Relaxed structures: NbAl12

One point defect at a time was put into NbAl12: Al vacancy; Al interstitial; B interstitial. The perfect cell has 26 atoms. Its lattice was held, and the atoms relaxed.

A neutral Al vacancy in NbAl12 (Im-3), 26-atom cell, relaxed in PBEsol (VASP):
25
Lattice="0 7.6136 0 7.6136 0 0 0 0 -7.6136" pbc="T T T"
Al 2.374 0 -6.217
Al 3.886 2.376 -6.184
Al 3.776 5.203 -6.161
Al 5.267 7.594 -6.202
Al 7.596 6.214 -5.267
Al 7.597 1.415 -5.239
Al 1.402 3.812 -5.241
Al 6.157 3.827 -5.209
Al 2.358 1.399 -3.807
Al 5.199 1.393 -3.807
Nb 3.751 3.755 -3.807
Al 5.206 6.135 -3.807
Al 2.386 6.163 -3.807
Al 7.597 1.415 -2.375
Al 1.402 3.812 -2.372
Al 6.157 3.827 -2.404
Al 7.596 6.214 -2.347
Al 3.776 5.203 -1.452
Al 2.374 0 -1.397
Al 3.886 2.376 -1.43
Al 5.267 7.594 -1.412
Nb 0.01 0.053 0
Al 6.397 2.463 0
Al 1.381 5.279 0
Al 6.182 5.287 0

A neutral Al interstitial in NbAl12 (Im-3), 26-atom cell, relaxed in PBEsol (VASP):
{"group": "Pmm2", "cell": {"a": 7.614, "b": 7.614, "c": 7.614}, "sites": [["Al", "1d", 0.5, 0.5, 0.9418], ["Al", "2e", 0.1888, 0, 0.307], ["Al", "2e", 0.1945, 0, 0.6937], ["Al", "2f", 0.2416, 0.5, 0.759], ["Al", "2f", 0.3041, 0.5, 0.2164], ["Al", "2g", 0, 0.2774, 0.8067], ["Al", "2g", 0, 0.3113, 0.1838], ["Al", "2h", 0.5, 0.1908, 0.6948], ["Al", "2h", 0.5, 0.1914, 0.3202], ["Al", "4i", 0.19, 0.2984, 0.4909], ["Al", "4i", 0.3085, 0.1896, 0.0061], ["Nb", "1a", 0, 0, 0.0066], ["Nb", "1d", 0.5, 0.5, 0.5155]]}

A neutral B interstitial in NbAl12 (Im-3), 26-atom cell, relaxed in PBEsol (VASP):
{"group": "R3", "cell": {"a": 10.767, "c": 13.187}, "sites": [["Al", "9b", 0.0225, 0.1957, 0.6537], ["Al", "9b", 0.0236, 0.1634, 0.1585], ["Al", "9b", 0.0341, 0.2629, 0.452], ["Al", "9b", 0.0568, 0.2693, 0.9446], ["Al", "9b", 0.1, 0.704, 0.203], ["Al", "9b", 0.1097, 0.7086, 0.7036], ["Al", "9b", 0.1618, 0.143, 0.3315], ["Al", "9b", 0.1641, 0.1363, 0.8198], ["B", "3a", 0, 0, 0.7024], ["Nb", "3a", 0, 0, 0.5067], ["Nb", "3a", 0, 0, 0.9911]]}
